Relaxed structures: Nb2W4C3N3

The amount of Ta in Nb2W4C3N3 was varied, by putting it in place of one Nb atom (next to 6 C) in cells of 36 and 24 atoms. In each cell the atoms and the lattice relaxed.

Ta substituting for Nb (next to 6 C) in Nb2W4C3N3 (P3m1), 16.7% Ta, relaxed in r2SCAN (VASP):
{"group": "P31m", "cell": {"a": 5.074, "c": 17.183}, "sites": [["C", "3c", 0, 0.6667, 0.6732], ["C", "3c", 0, 0.6677, 0.3385], ["C", "3c", 0, 0.6678, 0.1586], ["N", "3c", 0, 0.6666, 0.9962], ["N", "3c", 0, 0.6666, 0.4981], ["N", "3c", 0, 0.6666, 0.8361], ["Nb", "1a", 0, 0, 0.5848], ["Nb", "2b", "1/3", "2/3", 0.2493], ["Nb", "2b", "1/3", "2/3", 0.5847], ["Ta", "1a", 0, 0, 0.2495], ["W", "1a", 0, 0, 0.0814], ["W", "1a", 0, 0, 0.4167], ["W", "1a", 0, 0, 0.7509], ["W", "1a", 0, 0, 0.9161], ["W", "2b", "1/3", "2/3", 0.0817], ["W", "2b", "1/3", "2/3", 0.4165], ["W", "2b", "1/3", "2/3", 0.7509], ["W", "2b", "1/3", "2/3", 0.9162]]}

Ta substituting for Nb (next to 6 C) in Nb2W4C3N3 (P3m1), 16.7% Ta, relaxed in PBEsol (VASP):
{"group": "P31m", "cell": {"a": 5.047, "c": 17.078}, "sites": [["C", "3c", 0, 0.6667, 0.6726], ["C", "3c", 0, 0.6674, 0.338], ["C", "3c", 0, 0.6675, 0.1593], ["N", "3c", 0, 0.6666, 0.9967], ["N", "3c", 0, 0.6666, 0.4981], ["N", "3c", 0, 0.6666, 0.8358], ["Nb", "1a", 0, 0, 0.5847], ["Nb", "2b", "1/3", "2/3", 0.2492], ["Nb", "2b", "1/3", "2/3", 0.5846], ["Ta", "1a", 0, 0, 0.2494], ["W", "1a", 0, 0, 0.0813], ["W", "1a", 0, 0, 0.4168], ["W", "1a", 0, 0, 0.7511], ["W", "1a", 0, 0, 0.9161], ["W", "2b", "1/3", "2/3", 0.0815], ["W", "2b", "1/3", "2/3", 0.4166], ["W", "2b", "1/3", "2/3", 0.7511], ["W", "2b", "1/3", "2/3", 0.9163]]}

Ta substituting for Nb (next to 6 C) in Nb2W4C3N3 (P3m1), 25% Ta, relaxed in r2SCAN (VASP):
24
Lattice="2.929 0 0 -1.4645 2.5366 0 0 0 34.368" pbc="T T T"
N 1.464 0.846 0.068
W 0 0 1.44
N 1.464 0.846 2.818
W 0 0 4.28
C 1.464 0.846 5.617
Nb 0 0 7.136
N 1.464 0.846 8.626
W 0 0 10.026
C 1.464 0.846 11.372
Ta 0 0 12.898
C 1.464 0.846 14.454
W 0 0 15.783
N 1.464 0.846 17.249
W 0 0 18.624
N 1.464 0.846 19.999
W 0 0 21.463
C 1.464 0.846 22.8
Nb 0 0 24.319
N 1.464 0.846 25.808
W 0 0 27.209
C 1.464 0.846 28.549
Nb 0 0 30.082
C 1.464 0.846 31.646
W 0 0 32.966

Ta substituting for Nb (next to 6 C) in Nb2W4C3N3 (P3m1), 25% Ta, relaxed in PBEsol (VASP):
24
Lattice="2.9135 0 0 -1.4567 2.5231 0 0 0 34.1634" pbc="T T T"
N 1.457 0.841 0.057
W 0 0 1.429
N 1.457 0.841 2.804
W 0 0 4.249
C 1.457 0.841 5.59
Nb 0 0 7.093
N 1.457 0.841 8.57
W 0 0 9.961
C 1.457 0.841 11.308
Ta 0 0 12.823
C 1.457 0.841 14.36
W 0 0 15.694
N 1.457 0.841 17.141
W 0 0 18.515
N 1.457 0.841 19.888
W 0 0 21.335
C 1.457 0.841 22.676
Nb 0 0 24.179
N 1.457 0.841 25.655
W 0 0 27.046
C 1.457 0.841 28.39
Nb 0 0 29.905
C 1.457 0.841 31.442
W 0 0 32.77
